Relaxed structures: BN

In BN, every B atom was replaced by Al, Ga or In. Each began in the structure of BN, and the atoms and the lattice relaxed within its symmetry.

GaN (P63mc), relaxed in PW91 (VASP):
{"group": "P6_3mc", "cell": {"a": 3.217, "c": 5.243}, "sites": [["Ga", "2b", "1/3", "2/3", 0.5008], ["N", "2b", "1/3", "2/3", 0.1242]]}

InN (P63mc), relaxed in PW91 (VASP):
{"group": "P6_3mc", "cell": {"a": 3.581, "c": 5.79}, "sites": [["In", "2b", "1/3", "2/3", 0.5018], ["N", "2b", "1/3", "2/3", 0.1232]]}
